Tetragonal Ti4NiAl5 from first principles

This crystal was modelled from Co4NiAl5 (P4/mmm) by replacing Co by Ti.

Method
The geometry is from r2SCAN (our DFT code, 500 eV cutoff) under symmetry constraints. Values from the hybrid HSE06 (our DFT code), PBEsol (our DFT code) and the machine-learned potential PET-OMat-S follow a separate relaxation.

Computing times, on virtual CPUs of a shared AMD EPYC server
Method | k-points | One run
r2SCAN (our DFT code) | 12×12×3 | 52 s on 1 CPU
r2SCAN (VASP) | 12×12×3 | not given
PBEsol (our DFT code) | 12×12×3 | 34 s on 1 CPU
MS1 (VASP) | 12×12×3 | not given
r2SCAN+rVV10 (our DFT code) | 12×12×3 | 40 s on 1 CPU
HSE06 (our DFT code) | 11×11×3 | 46 s on 8 CPUs
PET-OMat-S | n/a | under 1 s on 1 CPU
One run is the wall time to compute the 10-atom cell from scratch, at fixed geometry with those k-points, plus any analysis of its bands, orbitals and charges, which differs between methods.

The cell's proportions changed by 32% as it relaxed. The properties listed below are for a state with no moment on Ni. HSE06 tends to make a metal's bands too wide and its moments too large, so a GGA is often nearer to measurement. The density of states is a broadened average over interpolated bands, and can be 20% or more from the value at the Fermi level itself.

Properties
Formation energy (eV/atom): r2SCAN gives −0.507, HSE06 gives −0.517, PBEsol gives −0.474, PET-OMat-S gives −0.468
Volume per atom (Å³): r2SCAN gives 15.18, HSE06 gives 15.15, PBEsol gives 14.95, PET-OMat-S gives 15.36
Bulk modulus (GPa): PBEsol gives 127, PET-OMat-S gives 116
Density of states at E_F (states/eV per atom): r2SCAN gives 0.66, HSE06 gives 0.46, PBEsol gives 0.73
Shear modulus (GPa): PBEsol gives 75, PET-OMat-S gives 68
Debye temperature from elasticity (K): PBEsol gives 561, PET-OMat-S gives 539
Highest phonon at Γ (cm⁻¹): PBEsol gives 329, PET-OMat-S gives 330

It has no band gap in r2SCAN, and the states at the Fermi level are mainly Ti d. It has none in HSE06 either.

Stability
At 0 K, PBEsol finds no imaginary vibration at the zone centre.

Structure
Tetragonal, P4/mmm (No. 123), with a = 2.822 Å, c = 19.059 Å
Al 1d (1/2, 1/2, 1/2), 2h (1/2, 1/2, 0.0766), 2h (1/2, 1/2, 0.2874)
Ti 2g (0, 0, 0.1811), 2g (0, 0, 0.3938)
Ni 1a (0, 0, 0)